Tetragonal Pt2NiPdGe2 from first principles

Pt2NiPdGe2 was derived from PtNiGe (P4/nmm) by replacing 50% of the Ni by Pd in an ordered pattern.

The geometry is from PBEsol (Quantum ESPRESSO, 45 Ry cutoff) under symmetry constraints. Single-point runs followed with the hybrid HSE06 (VASP) and the hybrid HSEsol (VASP). Values from the machine-learned potential MACE-MPA-0 follow a separate relaxation.

Computing times, on virtual CPUs of a shared Intel Xeon server
Method | k-points | One run
PBEsol (Quantum ESPRESSO) | 10×10×6 | 78 s on 6 CPUs
v2-sregTM (VASP) | 10×10×6 | not given
r2SCAN (VASP) | 10×10×6 | not given
HSE06 (VASP) | 8×8×6 | not given
HSEsol (VASP) | 8×8×6 | not given
MACE-MPA-0 | n/a | under 1 s on 1 CPU
One run is the wall time to compute the 6-atom cell from scratch, at fixed geometry with those k-points, plus any analysis of its bands, orbitals and charges, which differs between methods. HSE06 (VASP) takes its exact exchange from every second k-point along each axis. HSEsol (VASP) takes its exact exchange from every second k-point along each axis.

The properties listed below are for a state with no moment on Ni. HSE06 tends to make a metal's bands too wide and its moments too large, so a GGA is often nearer to measurement. HSEsol tends to make a metal's bands too wide and its moments too large, so a GGA is often nearer to measurement. HSEsol is HSE06's screened hybrid on PBEsol in place of PBE. The density of states is a broadened average over interpolated bands, and can be 20% or more from the value at the Fermi level itself.

The crystal is tetragonal (P-4m2). Its primitive cell in POSCAR format:
Pt2NiPdGe2
1.0
0 -3.6789 0
3.6789 0 0
0 0 6.3299
Pd Ni Ge Pt
1 1 2 2
Direct
0 0 0
0.5 0.5 0
0 0.5 0.7425
0.5 0 0.2575
0 0.5 0.3621
0.5 0 0.6379

Property | Method and value
Formation energy (eV/atom) | PBEsol gives −0.398, MACE-MPA-0 gives −0.364
Volume per atom (Å³) | PBEsol gives 14.28, MACE-MPA-0 gives 14.81
Density of states at E_F (states/eV per atom) | PBEsol gives 0.18, HSE06 gives 0.10, HSEsol gives 0.10

It has no band gap in PBEsol. It has none in HSE06 or HSEsol either.

At 0 K, MACE-MPA-0 finds it unstable against strain.